Relaxed structures: HfSi2C3

In HfSi2C3, every Si atom was replaced by Ti, Zr or Sn. Each began in the structure of HfSi2C3, and the atoms and the lattice relaxed within its symmetry.

HfSi2C3 (P3m1), relaxed in HSE06 (our DFT code):
{"group": "P3m1", "cell": {"a": 3.218, "c": 8.104}, "sites": [["C", "1a", 0, 0, 0.3075], ["C", "1b", "1/3", "2/3", 0.001], ["C", "1c", "2/3", "1/3", 0.6961], ["Hf", "1a", 0, 0, 0.582], ["Si", "1b", "1/3", "2/3", 0.236], ["Si", "1c", "2/3", "1/3", 0.9274]]}

HfSi2C3 (P3m1), relaxed in PBEsol (our DFT code):
{"group": "P3m1", "cell": {"a": 3.208, "c": 8.104}, "sites": [["C", "1a", 0, 0, 0.3076], ["C", "1b", "1/3", "2/3", 0.0011], ["C", "1c", "2/3", "1/3", 0.6959], ["Hf", "1a", 0, 0, 0.5808], ["Si", "1b", "1/3", "2/3", 0.237], ["Si", "1c", "2/3", "1/3", 0.9275]]}

HfSi2C3 (P3m1), relaxed in r2SCAN (our DFT code):
{"group": "P3m1", "cell": {"a": 3.219, "c": 8.113}, "sites": [["C", "1a", 0, 0, 0.3077], ["C", "1b", "1/3", "2/3", 0.001], ["C", "1c", "2/3", "1/3", 0.6959], ["Hf", "1a", 0, 0, 0.5818], ["Si", "1b", "1/3", "2/3", 0.2365], ["Si", "1c", "2/3", "1/3", 0.9271]]}

HfSi2C3 (P3m1), relaxed in WC (Quantum ESPRESSO):
{"group": "P3m1", "cell": {"a": 3.216, "c": 8.12}, "sites": [["C", "1a", 0, 0, 0.3078], ["C", "1b", "1/3", "2/3", 0.001], ["C", "1c", "2/3", "1/3", 0.6957], ["Hf", "1a", 0, 0, 0.5811], ["Si", "1b", "1/3", "2/3", 0.237], ["Si", "1c", "2/3", "1/3", 0.9273]]}

HfSi2C3 (P3m1), relaxed in MS0 (VASP):
{"group": "P3m1", "cell": {"a": 3.216, "c": 8.114}, "sites": [["C", "1a", 0, 0, 0.3079], ["C", "1b", "1/3", "2/3", 0.001], ["C", "1c", "2/3", "1/3", 0.6959], ["Hf", "1a", 0, 0, 0.582], ["Si", "1b", "1/3", "2/3", 0.2364], ["Si", "1c", "2/3", "1/3", 0.9268]]}

HfSi2C3 (P3m1), relaxed in rev-vdW-DF2 (CP2K):
{"group": "P3m1", "cell": {"a": 3.222, "c": 8.109}, "sites": [["C", "1a", 0, 0, 0.3085], ["C", "1b", "1/3", "2/3", 0.001], ["C", "1c", "2/3", "1/3", 0.6948], ["Hf", "1a", 0, 0, 0.5816], ["Si", "1b", "1/3", "2/3", 0.2376], ["Si", "1c", "2/3", "1/3", 0.9265]]}

HfTi2C3 (P3m1), relaxed in PBEsol (our DFT code):
{"group": "P3m1", "cell": {"a": 3.398, "c": 8.26}, "sites": [["C", "1a", 0, 0, 0.32], ["C", "1b", "1/3", "2/3", 0.9986], ["C", "1c", "2/3", "1/3", 0.6804], ["Hf", "1a", 0, 0, 0.5834], ["Ti", "1b", "1/3", "2/3", 0.2438], ["Ti", "1c", "2/3", "1/3", 0.9239]]}

HfTi2C3 (P3m1), relaxed in r2SCAN (our DFT code):
{"group": "P3m1", "cell": {"a": 3.42, "c": 8.322}, "sites": [["C", "1a", 0, 0, 0.3211], ["C", "1b", "1/3", "2/3", 0.9986], ["C", "1c", "2/3", "1/3", 0.6797], ["Hf", "1a", 0, 0, 0.584], ["Ti", "1b", "1/3", "2/3", 0.2437], ["Ti", "1c", "2/3", "1/3", 0.923]]}

HfTi2C3 (P3m1), relaxed in WC (Quantum ESPRESSO):
{"group": "P3m1", "cell": {"a": 3.402, "c": 8.269}, "sites": [["C", "1a", 0, 0, 0.3198], ["C", "1b", "1/3", "2/3", 0.9985], ["C", "1c", "2/3", "1/3", 0.6806], ["Hf", "1a", 0, 0, 0.5835], ["Ti", "1b", "1/3", "2/3", 0.2437], ["Ti", "1c", "2/3", "1/3", 0.9239]]}

HfTi2C3 (P3m1), relaxed in MS0 (VASP):
{"group": "P3m1", "cell": {"a": 3.422, "c": 8.34}, "sites": [["C", "1a", 0, 0, 0.3226], ["C", "1b", "1/3", "2/3", 0.9987], ["C", "1c", "2/3", "1/3", 0.6781], ["Hf", "1a", 0, 0, 0.584], ["Ti", "1b", "1/3", "2/3", 0.2444], ["Ti", "1c", "2/3", "1/3", 0.9222]]}

HfTi2C3 (P3m1), relaxed in rev-vdW-DF2 (CP2K):
{"group": "P3m1", "cell": {"a": 3.41, "c": 8.279}, "sites": [["C", "1a", 0, 0, 0.321], ["C", "1b", "1/3", "2/3", 0.9984], ["C", "1c", "2/3", "1/3", 0.6794], ["Hf", "1a", 0, 0, 0.584], ["Ti", "1b", "1/3", "2/3", 0.2442], ["Ti", "1c", "2/3", "1/3", 0.9232]]}

HfZr2C3 (P3m1), relaxed in HSE06 (our DFT code):
{"group": "P3m1", "cell": {"a": 3.577, "c": 8.764}, "sites": [["C", "1a", 0, 0, 0.3348], ["C", "1b", "1/3", "2/3", 0.9998], ["C", "1c", "2/3", "1/3", 0.6653], ["Hf", "1a", 0, 0, 0.5834], ["Zr", "1b", "1/3", "2/3", 0.2506], ["Zr", "1c", "2/3", "1/3", 0.916]]}

HfZr2C3 (P3m1), relaxed in PBEsol (our DFT code):
{"group": "P3m1", "cell": {"a": 3.556, "c": 8.711}, "sites": [["C", "1a", 0, 0, 0.3355], ["C", "1b", "1/3", "2/3", 0.9999], ["C", "1c", "2/3", "1/3", 0.6647], ["Hf", "1a", 0, 0, 0.5835], ["Zr", "1b", "1/3", "2/3", 0.2509], ["Zr", "1c", "2/3", "1/3", 0.9156]]}

HfZr2C3 (P3m1), relaxed in r2SCAN (our DFT code):
{"group": "P3m1", "cell": {"a": 3.583, "c": 8.78}, "sites": [["C", "1a", 0, 0, 0.3358], ["C", "1b", "1/3", "2/3", 0.9999], ["C", "1c", "2/3", "1/3", 0.6643], ["Hf", "1a", 0, 0, 0.5834], ["Zr", "1b", "1/3", "2/3", 0.2511], ["Zr", "1c", "2/3", "1/3", 0.9155]]}

HfZr2C3 (P3m1), relaxed in WC (Quantum ESPRESSO):
{"group": "P3m1", "cell": {"a": 3.561, "c": 8.724}, "sites": [["C", "1a", 0, 0, 0.3355], ["C", "1b", "1/3", "2/3", 0.9998], ["C", "1c", "2/3", "1/3", 0.6648], ["Hf", "1a", 0, 0, 0.5836], ["Zr", "1b", "1/3", "2/3", 0.2508], ["Zr", "1c", "2/3", "1/3", 0.9156]]}

HfZr2C3 (P3m1), relaxed in MS0 (VASP):
{"group": "P3m1", "cell": {"a": 3.577, "c": 8.764}, "sites": [["C", "1a", 0, 0, 0.3362], ["C", "1b", "1/3", "2/3", 0], ["C", "1c", "2/3", "1/3", 0.6638], ["Hf", "1a", 0, 0, 0.5833], ["Zr", "1b", "1/3", "2/3", 0.2514], ["Zr", "1c", "2/3", "1/3", 0.9152]]}

HfZr2C3 (P3m1), relaxed in rev-vdW-DF2 (CP2K):
{"group": "P3m1", "cell": {"a": 3.567, "c": 8.735}, "sites": [["C", "1a", 0, 0, 0.3363], ["C", "1b", "1/3", "2/3", 0.9998], ["C", "1c", "2/3", "1/3", 0.6638], ["Hf", "1a", 0, 0, 0.5836], ["Zr", "1b", "1/3", "2/3", 0.2513], ["Zr", "1c", "2/3", "1/3", 0.9151]]}

HfSn2C3 (P3m1), relaxed in PBEsol (our DFT code):
{"group": "P3m1", "cell": {"a": 3.559, "c": 8.669}, "sites": [["C", "1a", 0, 0, 0.3358], ["C", "1b", "1/3", "2/3", 0.0001], ["C", "1c", "2/3", "1/3", 0.6624], ["Hf", "1a", 0, 0, 0.5849], ["Sn", "1b", "1/3", "2/3", 0.252], ["Sn", "1c", "2/3", "1/3", 0.9147]]}

HfSn2C3 (P3m1), relaxed in r2SCAN (our DFT code):
{"group": "P3m1", "cell": {"a": 3.572, "c": 8.706}, "sites": [["C", "1a", 0, 0, 0.3357], ["C", "1b", "1/3", "2/3", 0], ["C", "1c", "2/3", "1/3", 0.6627], ["Hf", "1a", 0, 0, 0.585], ["Sn", "1b", "1/3", "2/3", 0.2516], ["Sn", "1c", "2/3", "1/3", 0.9149]]}

HfSn2C3 (P3m1), relaxed in WC (Quantum ESPRESSO):
{"group": "P3m1", "cell": {"a": 3.569, "c": 8.692}, "sites": [["C", "1a", 0, 0, 0.3364], ["C", "1b", "1/3", "2/3", 0], ["C", "1c", "2/3", "1/3", 0.6619], ["Hf", "1a", 0, 0, 0.5852], ["Sn", "1b", "1/3", "2/3", 0.2521], ["Sn", "1c", "2/3", "1/3", 0.9145]]}

HfSn2C3 (P3m1), relaxed in MS0 (VASP):
{"group": "P3m1", "cell": {"a": 3.576, "c": 8.7}, "sites": [["C", "1a", 0, 0, 0.3372], ["C", "1b", "1/3", "2/3", 0.0001], ["C", "1c", "2/3", "1/3", 0.6608], ["Hf", "1a", 0, 0, 0.5856], ["Sn", "1b", "1/3", "2/3", 0.2522], ["Sn", "1c", "2/3", "1/3", 0.9139]]}

HfSn2C3 (P3m1), relaxed in rev-vdW-DF2 (CP2K):
{"group": "P3m1", "cell": {"a": 3.595, "c": 8.747}, "sites": [["C", "1a", 0, 0, 0.3388], ["C", "1b", "1/3", "2/3", 0.0001], ["C", "1c", "2/3", "1/3", 0.6588], ["Hf", "1a", 0, 0, 0.5851], ["Sn", "1b", "1/3", "2/3", 0.2536], ["Sn", "1c", "2/3", "1/3", 0.9136]]}
